Tetragonal In4SnSb from first principles

In4SnSb was modelled from Ag4SnSb (Pm) by replacing Ag by In.

How was it computed?
PBEsol: plane-wave DFT (our DFT code), gave the structure
HSE06: hybrid DFT (our DFT code), relaxed for itself

Computing times, on virtual CPUs of a shared AMD EPYC server
Method | k-points | One run
PBEsol (our DFT code) | 10×10×6 | 48 s on 1 CPU
r2SCAN (our DFT code) | 10×10×6 | 52 s on 1 CPU
OFR2 (VASP) | 10×10×6 | not given
HSE06 (our DFT code) | 8×8×5 | 62 s on 8 CPUs
One run is the wall time to compute the 6-atom cell from scratch, at fixed geometry with those k-points, plus any analysis of its bands, orbitals and charges, which differs between methods.

The cell's proportions changed by 23% as it relaxed. The plasma energy is the unscreened one, from the bands' slopes on the Fermi surface, which was sampled on a fine grid of its own, and not on the k-mesh. It is not the plasmon's energy, which is shifted by transitions between bands. Among metals that have been measured, Drude fits to optical data mostly come within 10% of such values for simple and noble metals. They are up to about 40% lower for transition metals and their compounds, and lower still for strongly correlated ones. The mean over directions is a root mean square. The product ρλ of resistivity and mean free path follows from the Fermi surface alone, which was sampled on a fine grid of its own, and not on the k-mesh. It assumes one mean free path λ for all electrons, and gives neither ρ nor λ by itself. The smaller it is, the less resistivity a thin film's or wire's surfaces add. As a guide to real films it is rough: among metals that have been measured, fits to resistivity against thickness match it for some, and are larger for most, at times tenfold. The mean over directions is a harmonic one. HSE06 tends to make a metal's bands too wide and its moments too large, so a GGA is often nearer to measurement.

Where are the atoms?
The crystal is tetragonal, P4mm (No. 99), with a = 4.332 Å, c = 8.594 Å. Its sites are In 2c (0, 1/2, 0.005), 1b (1/2, 1/2, 0.649), 1a (0, 0, 0.346); Sn 1b (1/2, 1/2, 0.297); Sb 1a (0, 0, 0.698).

What does the calculation predict?
Formation energy (eV/atom): PBEsol gives 0.028, HSE06 gives 0.053
Volume per atom (Å³): PBEsol gives 26.88, HSE06 gives 27.91
Drude plasma energy (mean over directions), in eV: PBEsol gives 6.72
Resistivity times mean free path, ρλ (mean over directions), in 10⁻¹⁶ Ω m²: PBEsol gives 11.2

It has no band gap in PBEsol. It has none in HSE06 either. Local-orbital vdW-DF in the program SIESTA disagrees on the volume per atom, giving 32.74 Å³.

What is known of its stability?
At 0 K, PBEsol finds an imaginary vibration in a supercell of 108 atoms, which may only come from too few k-points. In PBEsol it is unstable against its elements.